Relaxed structures: ZrTi2N3

In ZrTi2N3, one Ti atom in 10 was replaced by Mo or Pb. All runs used one cell of 30 atoms, in which the atoms and the lattice relaxed.

Mo substituting for Ti in ZrTi2N3 (I4/mmm), 1 in 10, relaxed in r2SCAN:
{"group": "I4", "cell": {"a": 6.934, "c": 13.133}, "sites": [["Mo", "2a", 0, 0, 0.8726], ["N", "2a", 0, 0, 0.0351], ["N", "2a", 0, 0, 0.3704], ["N", "2a", 0, 0, 0.6943], ["N", "8c", 0.1004, 0.3008, 0.1999], ["N", "8c", 0.1009, 0.3021, 0.5306], ["N", "8c", 0.1021, 0.3091, 0.8696], ["Ti", "2a", 0, 0, 0.5247], ["Ti", "8c", 0.1033, 0.3005, 0.0249], ["Ti", "8c", 0.113, 0.3036, 0.3743], ["Zr", "2a", 0, 0, 0.2032], ["Zr", "8c", 0.1008, 0.2999, 0.7006]]}

Mo substituting for Ti in ZrTi2N3 (I4/mmm), 1 in 10, relaxed in PBE:
{"group": "I4", "cell": {"a": 6.955, "c": 13.158}, "sites": [["Mo", "2a", 0, 0, 0.4724], ["N", "2a", 0, 0, 0.295], ["N", "2a", 0, 0, 0.6343], ["N", "2a", 0, 0, 0.9703], ["N", "8c", 0.1003, 0.3007, 0.7998], ["N", "8c", 0.1011, 0.3019, 0.1304], ["N", "8c", 0.1017, 0.3078, 0.4698], ["Ti", "2a", 0, 0, 0.125], ["Ti", "8c", 0.1031, 0.3006, 0.6256], ["Ti", "8c", 0.1115, 0.303, 0.9739], ["Zr", "2a", 0, 0, 0.803], ["Zr", "8c", 0.1006, 0.2999, 0.3005]]}

Pb substituting for Ti in ZrTi2N3 (I4/mmm), 1 in 10, relaxed in r2SCAN:
{"group": "I4", "cell": {"a": 7.036, "c": 13.31}, "sites": [["N", "2a", 0, 0, 0.2798], ["N", "2a", 0, 0, 0.6407], ["N", "2a", 0, 0, 0.9696], ["N", "8c", 0.1008, 0.3008, 0.8007], ["N", "8c", 0.1031, 0.3012, 0.1301], ["N", "8c", 0.1072, 0.3267, 0.471], ["Pb", "2a", 0, 0, 0.4709], ["Ti", "2a", 0, 0, 0.1253], ["Ti", "8c", 0.0977, 0.2873, 0.975], ["Ti", "8c", 0.1161, 0.3136, 0.6284], ["Zr", "2a", 0, 0, 0.8003], ["Zr", "8c", 0.1024, 0.3034, 0.2982]]}

Pb substituting for Ti in ZrTi2N3 (I4/mmm), 1 in 10, relaxed in PBE:
{"group": "I4", "cell": {"a": 7.059, "c": 13.343}, "sites": [["N", "2a", 0, 0, 0.2803], ["N", "2a", 0, 0, 0.6411], ["N", "2a", 0, 0, 0.9698], ["N", "8c", 0.1009, 0.3007, 0.8007], ["N", "8c", 0.1033, 0.3006, 0.1298], ["N", "8c", 0.1071, 0.3272, 0.4712], ["Pb", "2a", 0, 0, 0.4703], ["Ti", "2a", 0, 0, 0.1255], ["Ti", "8c", 0.0976, 0.2867, 0.9745], ["Ti", "8c", 0.1147, 0.3134, 0.6289], ["Zr", "2a", 0, 0, 0.8007], ["Zr", "8c", 0.1025, 0.3035, 0.2979]]}
